Relaxed structures: Ge7S2SeTe4

One point defect at a time was put into Ge7S2SeTe4: S vacancy (site 1 of 2); Te interstitial. The perfect cell has 42 atoms. Its lattice was held, and the atoms relaxed.

A neutral S vacancy (site 1 of 2) in Ge7S2SeTe4 (Cm), 42-atom cell, relaxed in PBEsol:
41
Lattice="6.0343 -3.4877 -0.0028 0.0033 -6.9697 0.0028 -1.9938 -1.1511 -23.4719" pbc="T T T"
Te 4.02 -9.296 -21.777
Te 1.993 -5.821 -21.78
Te -0.003 -2.328 -21.777
Ge 4.031 -6.964 -20.159
Ge 2.022 -3.485 -20.159
Ge 0.045 -6.946 -20.14
Te 1.997 -8.149 -18.152
Te -0.021 -4.653 -18.152
Te 3.989 -4.668 -18.154
Ge 1.999 -5.818 -16.554
Ge 4.056 -9.312 -16.508
Ge 0.001 -2.289 -16.508
Se -0.06 -7.006 -14.731
Se 3.994 -6.988 -14.694
Se 1.983 -3.504 -14.694
Ge 2.048 -8.184 -13.276
Ge -0.026 -4.592 -13.276
Ge 4.047 -4.635 -13.343
S 3.877 -9.236 -11.608
S -0.022 -2.482 -11.608
S 2.01 -5.811 -11.522
Ge 4.006 -7.037 -10.369
Ge 1.946 -3.47 -10.369
Ge 0.166 -6.876 -10.209
Te 1.984 -8.146 -8.288
Te -0.025 -4.666 -8.288
Te 3.973 -4.678 -8.254
Ge 1.967 -5.836 -6.701
Ge 4.135 -9.449 -6.58
Ge -0.078 -2.152 -6.58
S 4.071 -6.93 -4.99
S 2.072 -3.467 -4.99
Ge 4.209 -4.542 -4.121
Ge 2.201 -8.155 -3.849
Ge 0.076 -4.474 -3.849
Te 4.028 -9.308 -1.935
Te 2.029 -5.8 -1.905
Te -0.009 -2.315 -1.935
Ge 4.041 -6.97 -0.304
Ge 0.11 -6.908 -0.276
Ge 2.022 -3.473 -0.304

A neutral Te interstitial in Ge7S2SeTe4 (Cm), 42-atom cell, relaxed in PBEsol:
43
Lattice="6.0343 -3.4877 -0.0028 0.0033 -6.9697 0.0028 -1.9938 -1.1511 -23.4719" pbc="T T T"
Te 0.021 -2.276 -22.455
Te 2.129 -5.884 -22.415
Te 4.121 -9.378 -22.221
Ge 3.788 -7.155 -20.607
Ge 1.412 -8.069 -19.96
Te 1.071 -3.758 -20.034
Ge -0.728 -6.643 -19.595
Te 4.072 -4.844 -17.816
Te 0.058 -4.828 -17.535
Te 2.139 -8.257 -17.397
Ge 4.032 -9.669 -15.957
Ge -0.053 -2.389 -16.046
Ge 2.026 -5.945 -15.924
Se 0.167 -7.083 -14.383
Se 4.147 -7.127 -14.396
Se 2.17 -3.609 -14.371
Ge 2.041 -8.292 -12.921
Ge 3.969 -4.874 -12.914
Ge -0.083 -4.805 -12.922
S 4.211 -9.374 -11.519
S 2.202 -5.93 -11.511
S 0.2 -2.433 -11.5
Ge -0.033 -7.114 -10.187
Ge 3.991 -7.083 -10.174
Ge 1.964 -3.598 -10.175
Te 2.142 -8.228 -8.441
Te 0.128 -4.749 -8.435
Te 4.158 -4.739 -8.435
Ge 3.979 -9.425 -6.715
Ge 1.978 -5.911 -6.715
Ge -0.036 -2.463 -6.725
S 4.239 -7.052 -5.366
S 0.19 -7.003 -5.356
S 2.178 -3.577 -5.359
Ge 1.99 -8.157 -3.986
Ge -0.023 -4.737 -4.003
Ge 3.991 -4.717 -3.998
Te 4.095 -9.358 -2.319
Te 2.165 -5.884 -2.283
Te 0.126 -2.352 -2.304
Ge 5.949 -3.569 -0.61
Ge 4.057 -7.046 -0.497
Ge 1.951 -3.54 -0.49
